Relaxed structures: Ba2MnB2O6

In Ba2MnB2O6, the spins of the Mn atoms were started parallel, alternating in sign from one plane of Mn to the next, or absent. Indices refer to the conventional cell of the ordered crystal (C2/m). The atoms, the lattice and the sizes of the moments relaxed in each state.

Ba2MnB2O6 (C2/m), spins ferromagnetic, relaxed in PBEsol (Quantum ESPRESSO):
{"group": "C2/m", "cell": {"a": 9.493, "b": 5.319, "c": 6.322, "beta": 118.48}, "sites": [["B", "4i", 0.0703, 0.5, 0.7639], ["Ba", "4i", 0.2147, 0, 0.6821], ["Mn", "2a", 0, 0, 0], ["O", "4i", 0.2291, 0.5, 0.8132], ["O", "8j", 0.0096, 0.2741, 0.2562]]}

Ba2MnB2O6 (C2/m), spins ferromagnetic, relaxed in MS1 (VASP):
{"group": "C2/m", "cell": {"a": 9.56, "b": 5.336, "c": 6.48, "beta": 118.33}, "sites": [["B", "4i", 0.0689, 0.5, 0.7676], ["Ba", "4i", 0.2134, 0, 0.6836], ["Mn", "2a", 0, 0, 0], ["O", "4i", 0.2266, 0.5, 0.8182], ["O", "8j", 0.0112, 0.2751, 0.2548]]}

Ba2MnB2O6 (C2/m), spins alternating (001) planes, relaxed in r2SCAN (VASP):
{"group": "C2/m", "cell": {"a": 9.502, "b": 5.355, "c": 6.361, "beta": 118.38}, "sites": [["B", "4i", 0.0726, 0.5, 0.764], ["Ba", "4i", 0.2155, 0, 0.6793], ["Mn", "2a", 0, 0, 0], ["O", "4i", 0.2301, 0.5, 0.8085], ["O", "8j", 0.0066, 0.2761, 0.2544]]}

Ba2MnB2O6 (C2/m), spins alternating (001) planes, relaxed in PBEsol (Quantum ESPRESSO):
{"group": "C2/m", "cell": {"a": 9.492, "b": 5.319, "c": 6.319, "beta": 118.47}, "sites": [["B", "4i", 0.0704, 0.5, 0.7638], ["Ba", "4i", 0.2148, 0, 0.682], ["Mn", "2a", 0, 0, 0], ["O", "4i", 0.2292, 0.5, 0.8129], ["O", "8j", 0.0095, 0.2741, 0.2561]]}

Ba2MnB2O6 (C2/m), spins alternating (001) planes, relaxed in MS1 (VASP):
{"group": "C2/m", "cell": {"a": 9.558, "b": 5.34, "c": 6.461, "beta": 118.21}, "sites": [["B", "4i", 0.0696, 0.5, 0.7671], ["Ba", "4i", 0.2137, 0, 0.683], ["Mn", "2a", 0, 0, 0], ["O", "4i", 0.227, 0.5, 0.8164], ["O", "8j", 0.0103, 0.2753, 0.2546]]}

Ba2MnB2O6 (C2/m), spins alternating (010) planes, relaxed in r2SCAN (VASP):
{"group": "C2/m", "cell": {"a": 9.498, "b": 5.356, "c": 6.364, "beta": 118.42}, "sites": [["B", "4i", 0.0728, 0.5, 0.764], ["Ba", "4i", 0.2156, 0, 0.6792], ["Mn", "2a", 0, 0, 0], ["O", "4i", 0.2303, 0.5, 0.8078], ["O", "8j", 0.0063, 0.2761, 0.2541]]}

Ba2MnB2O6 (C2/m), spins alternating (010) planes, relaxed in PBEsol (Quantum ESPRESSO):
{"group": "C2/m", "cell": {"a": 9.485, "b": 5.322, "c": 6.318, "beta": 118.52}, "sites": [["B", "4i", 0.0709, 0.5, 0.7636], ["Ba", "4i", 0.2151, 0, 0.6817], ["Mn", "2a", 0, 0, 0], ["O", "4i", 0.2296, 0.5, 0.8115], ["O", "8j", 0.0088, 0.2742, 0.2556]]}

Ba2MnB2O6 (C2/m), spins alternating (010) planes, relaxed in MS1 (VASP):
{"group": "C2/m", "cell": {"a": 9.565, "b": 5.343, "c": 6.469, "beta": 118.37}, "sites": [["B", "4i", 0.0692, 0.5, 0.7672], ["Ba", "4i", 0.2137, 0, 0.6835], ["Mn", "2a", 0, 0, 0], ["O", "4i", 0.2267, 0.5, 0.8166], ["O", "8j", 0.0106, 0.2753, 0.2545]]}

Ba2MnB2O6 (started in C2/m), spins alternating (110) planes, relaxed in r2SCAN (VASP):
{"group": "P-1", "cell": {"a": 5.353, "b": 5.453, "c": 6.361, "alpha": 114.45, "beta": 90.01, "gamma": 119.38}, "sites": [["B", "2i", 0.4273, 0.855, 0.2358], ["Ba", "2i", 0.2155, 0.4308, 0.6793], ["Mn", "1a", 0, 0, 0], ["O", "2i", 0.2695, 0.9866, 0.7457], ["O", "2i", 0.2698, 0.54, 0.1911], ["O", "2i", 0.2826, 0.0135, 0.2544]]}

Ba2MnB2O6 (started in C2/m), spins alternating (110) planes, relaxed in PBEsol (Quantum ESPRESSO):
{"group": "P-1", "cell": {"a": 5.316, "b": 5.44, "c": 6.318, "alpha": 114.56, "beta": 90.03, "gamma": 119.24}, "sites": [["B", "2i", 0.4296, 0.8595, 0.236], ["Ba", "2i", 0.2148, 0.4294, 0.6821], ["Mn", "1a", 0, 0, 0], ["O", "2i", 0.2645, 0.9807, 0.7441], ["O", "2i", 0.2707, 0.5419, 0.1869], ["O", "2i", 0.2835, 0.0193, 0.2558]]}

Ba2MnB2O6 (started in C2/m), spins alternating (110) planes, relaxed in MS1 (VASP):
{"group": "P-1", "cell": {"a": 5.338, "b": 5.475, "c": 6.484, "alpha": 114.52, "beta": 90.04, "gamma": 119.14}, "sites": [["B", "2i", 0.4309, 0.8622, 0.2323], ["Ba", "2i", 0.2135, 0.4268, 0.6838], ["Mn", "1a", 0, 0, 0], ["O", "2i", 0.2643, 0.978, 0.7457], ["O", "2i", 0.2733, 0.547, 0.1822], ["O", "2i", 0.2861, 0.0223, 0.2544]]}

Ba2MnB2O6 (C2/m), no spin, relaxed in r2SCAN (VASP) (doubtful):
{"group": "C2/m", "cell": {"a": 9.247, "b": 5.325, "c": 6.179, "beta": 118.92}, "sites": [["B", "4i", 0.0882, 0.5, 0.775], ["Ba", "4i", 0.2211, 0, 0.6713], ["Mn", "2a", 0, 0, 0], ["O", "4i", 0.2417, 0.5, 0.787], ["O", "8j", 0.0106, 0.2749, 0.7684]]}

Ba2MnB2O6 (C2/m), no spin, relaxed in PBEsol (Quantum ESPRESSO):
{"group": "C2/m", "cell": {"a": 9.184, "b": 5.297, "c": 6.072, "beta": 118.39}, "sites": [["B", "4i", 0.0864, 0.5, 0.7777], ["Ba", "4i", 0.2192, 0, 0.6725], ["Mn", "2a", 0, 0, 0], ["O", "4i", 0.2444, 0.5, 0.8013], ["O", "8j", 0.0059, 0.2736, 0.7657]]}
